Relaxed structures: ScPd5Sb

In ScPd5Sb, every Pd atom was replaced by Cu, Rh or Pt. Each began in the structure of ScPd5Sb, and the atoms and the lattice relaxed within its symmetry.

ScPd5Sb (P4/mmm), relaxed in PBEsol (VASP):
{"group": "P4/mmm", "cell": {"a": 4.017, "c": 7.265}, "sites": [["Pd", "1c", 0.5, 0.5, 0], ["Pd", "4i", 0, 0.5, 0.265], ["Sb", "1d", 0.5, 0.5, 0.5], ["Sc", "1a", 0, 0, 0]]}

ScPd5Sb (P4/mmm), relaxed in PBEsol+SOC (our DFT code):
{"group": "P4/mmm", "cell": {"a": 4.015, "c": 7.271}, "sites": [["Pd", "1c", 0.5, 0.5, 0], ["Pd", "4i", 0, 0.5, 0.2648], ["Sb", "1d", 0.5, 0.5, 0.5], ["Sc", "1a", 0, 0, 0]]}

ScPd5Sb (P4/mmm), relaxed in HSE06 (our DFT code):
{"group": "P4/mmm", "cell": {"a": 4.067, "c": 7.227}, "sites": [["Pd", "1c", 0.5, 0.5, 0], ["Pd", "4i", 0, 0.5, 0.2685], ["Sb", "1d", 0.5, 0.5, 0.5], ["Sc", "1a", 0, 0, 0]]}

ScCu5Sb (P4/mmm), relaxed in PBEsol (VASP):
{"group": "P4/mmm", "cell": {"a": 3.701, "c": 7.872}, "sites": [["Cu", "1c", 0.5, 0.5, 0], ["Cu", "4i", 0, 0.5, 0.2492], ["Sb", "1d", 0.5, 0.5, 0.5], ["Sc", "1a", 0, 0, 0]]}

ScCu5Sb (P4/mmm), relaxed in PBEsol+SOC (our DFT code):
{"group": "P4/mmm", "cell": {"a": 3.696, "c": 7.862}, "sites": [["Cu", "1c", 0.5, 0.5, 0], ["Cu", "4i", 0, 0.5, 0.2488], ["Sb", "1d", 0.5, 0.5, 0.5], ["Sc", "1a", 0, 0, 0]]}

ScCu5Sb (P4/mmm), relaxed in HSE06 (our DFT code):
{"group": "P4/mmm", "cell": {"a": 3.786, "c": 7.914}, "sites": [["Cu", "1c", 0.5, 0.5, 0], ["Cu", "4i", 0, 0.5, 0.2528], ["Sb", "1d", 0.5, 0.5, 0.5], ["Sc", "1a", 0, 0, 0]]}

ScRh5Sb (P4/mmm), relaxed in PBEsol (VASP):
{"group": "P4/mmm", "cell": {"a": 3.902, "c": 7.368}, "sites": [["Rh", "1c", 0.5, 0.5, 0], ["Rh", "4i", 0, 0.5, 0.258], ["Sb", "1d", 0.5, 0.5, 0.5], ["Sc", "1a", 0, 0, 0]]}

ScRh5Sb (P4/mmm), relaxed in PBEsol+SOC (our DFT code):
{"group": "P4/mmm", "cell": {"a": 3.903, "c": 7.362}, "sites": [["Rh", "1c", 0.5, 0.5, 0], ["Rh", "4i", 0, 0.5, 0.2578], ["Sb", "1d", 0.5, 0.5, 0.5], ["Sc", "1a", 0, 0, 0]]}

ScRh5Sb (P4/mmm), relaxed in HSE06 (our DFT code):
{"group": "P4/mmm", "cell": {"a": 3.936, "c": 7.282}, "sites": [["Rh", "1c", 0.5, 0.5, 0], ["Rh", "4i", 0, 0.5, 0.26], ["Sb", "1d", 0.5, 0.5, 0.5], ["Sc", "1a", 0, 0, 0]]}

ScPt5Sb (P4/mmm), relaxed in PBEsol+SOC (our DFT code):
{"group": "P4/mmm", "cell": {"a": 3.984, "c": 7.486}, "sites": [["Pt", "1c", 0.5, 0.5, 0], ["Pt", "4i", 0, 0.5, 0.2603], ["Sb", "1d", 0.5, 0.5, 0.5], ["Sc", "1a", 0, 0, 0]]}

ScRh5Sb (P4/mmm), held on the lattice of ScPd5Sb, relaxed in r2SCAN (our DFT code):
{"group": "P4/mmm", "cell": {"a": 4.054, "c": 7.298}, "sites": [["Rh", "1c", 0.5, 0.5, 0], ["Rh", "4i", 0, 0.5, 0.2593], ["Sb", "1d", 0.5, 0.5, 0.5], ["Sc", "1a", 0, 0, 0]]}

ScRh5Sb (P4/mmm), held on the lattice of ScPd5Sb, relaxed in PBEsol (VASP):
{"group": "P4/mmm", "cell": {"a": 4.018, "c": 7.265}, "sites": [["Rh", "1c", 0.5, 0.5, 0], ["Rh", "4i", 0, 0.5, 0.259], ["Sb", "1d", 0.5, 0.5, 0.5], ["Sc", "1a", 0, 0, 0]]}

ScRh5Sb (P4/mmm), held on the lattice of ScPd5Sb, relaxed in PBEsol+SOC (our DFT code):
{"group": "P4/mmm", "cell": {"a": 4.015, "c": 7.271}, "sites": [["Rh", "1c", 0.5, 0.5, 0], ["Rh", "4i", 0, 0.5, 0.2586], ["Sb", "1d", 0.5, 0.5, 0.5], ["Sc", "1a", 0, 0, 0]]}

ScRh5Sb (P4/mmm), held on the lattice of ScPd5Sb, relaxed in HSE06 (our DFT code):
{"group": "P4/mmm", "cell": {"a": 4.068, "c": 7.225}, "sites": [["Rh", "1c", 0.5, 0.5, 0], ["Rh", "4i", 0, 0.5, 0.2603], ["Sb", "1d", 0.5, 0.5, 0.5], ["Sc", "1a", 0, 0, 0]]}
